Relaxed structures: Hf2Nb2C3

Films of Hf2Nb2C3 with (001) faces were cut to different thicknesses. Each has the bulk's composition, and bare surfaces. Indices refer to the conventional cell of the ordered crystal (C2/m). The in-plane lattice was held at the bulk's, and all atoms relaxed.

The (001) surface of Hf2Nb2C3 (C2/m), 5.3 Å film, relaxed in r2SCAN:
7
Lattice="5.645 0.0016 0 -0.9293 3.1013 0 0 0 16.8236" pbc="T T F"
Nb 2.164 0.648 6.614
C 2.961 2.577 7.01
Hf 4.937 1.479 7.656
C 1.188 0.356 8.412
Hf 2.155 2.336 9.168
C 4.131 1.238 9.813
Nb 0.212 0.064 10.209

The (001) surface of Hf2Nb2C3 (C2/m), 5.3 Å film, relaxed in PBEsol:
7
Lattice="5.5989 -0.0008 0 -0.923 3.0803 0 0 0 16.8236" pbc="T T F"
Nb 2.152 0.645 6.622
C 2.946 2.561 7.009
Hf 4.896 1.467 7.669
C 1.178 0.353 8.412
Hf 2.137 2.319 9.155
C 4.086 1.224 9.815
Nb 0.205 0.061 10.201

The (001) surface of Hf2Nb2C3 (C2/m), 10.7 Å film, relaxed in r2SCAN:
14
Lattice="5.645 0.0016 0 -0.9293 3.1013 0 0 0 22.1574" pbc="T T F"
Nb 2.142 0.642 6.608
C 2.941 2.571 6.992
Hf 4.878 1.462 7.699
C 1.157 0.347 8.361
Hf 2.085 2.315 9.2
C 4.048 1.213 9.738
Nb 0.161 0.048 10.31
Nb 3.403 1.02 11.847
C 4.232 2.958 12.42
Hf 0.55 1.855 12.958
C 2.408 0.721 13.797
Hf 3.402 2.709 14.459
C -0.306 1.598 15.165
Nb 1.422 0.426 15.55

The (001) surface of Hf2Nb2C3 (C2/m), 10.7 Å film, relaxed in PBEsol:
14
Lattice="5.5989 -0.0008 0 -0.923 3.0803 0 0 0 22.1574" pbc="T T F"
Nb 2.135 0.64 6.629
C 2.931 2.557 7.011
Hf 4.852 1.454 7.724
C 1.157 0.347 8.384
Hf 2.078 2.301 9.199
C 4.023 1.205 9.749
Nb 0.168 0.05 10.32
Nb 3.367 1.009 11.838
C 4.188 2.933 12.408
Hf 0.533 1.838 12.959
C 2.378 0.712 13.773
Hf 3.358 2.685 14.434
C -0.32 1.583 15.146
Nb 1.399 0.419 15.528

The (001) surface of Hf2Nb2C3 (C2/m), 16.0 Å film, relaxed in r2SCAN:
21
Lattice="5.645 0.0016 0 -0.9293 3.1013 0 0 0 27.4913" pbc="T T F"
Nb 2.13 0.638 6.596
C 2.932 2.568 6.972
Hf 4.868 1.459 7.679
C 1.145 0.343 8.348
Hf 2.077 2.312 9.179
C 4.045 1.212 9.722
Nb 0.144 0.043 10.299
Nb 3.373 1.011 11.829
C 4.2 2.948 12.401
Hf 0.496 1.839 13.026
C 2.376 0.712 13.746
Hf 3.327 2.687 14.465
C -0.377 1.577 15.09
Nb 1.379 0.413 15.662
Nb 4.608 1.381 17.192
C 0.707 0.212 17.77
Hf 1.746 2.213 18.312
C 3.607 1.081 19.143
Hf 4.6 3.068 19.812
C 0.891 1.957 20.519
Nb 2.623 0.786 20.896

The (001) surface of Hf2Nb2C3 (C2/m), 16.0 Å film, relaxed in PBEsol:
21
Lattice="5.5989 -0.0008 0 -0.923 3.0803 0 0 0 27.4913" pbc="T T F"
Nb 2.137 0.64 6.632
C 2.934 2.558 7.008
Hf 4.855 1.455 7.721
C 1.157 0.347 8.387
Hf 2.081 2.302 9.194
C 4.029 1.207 9.75
Nb 0.163 0.049 10.323
Nb 3.349 1.003 11.836
C 4.166 2.927 12.407
Hf 0.494 1.826 13.034
C 2.356 0.706 13.746
Hf 3.296 2.666 14.457
C -0.376 1.566 15.085
Nb 1.364 0.409 15.656
Nb 4.549 1.363 17.168
C 0.684 0.205 17.741
Hf 1.709 2.19 18.298
C 3.556 1.065 19.104
Hf 4.534 3.037 19.77
C 0.856 1.935 20.483
Nb 2.576 0.772 20.859
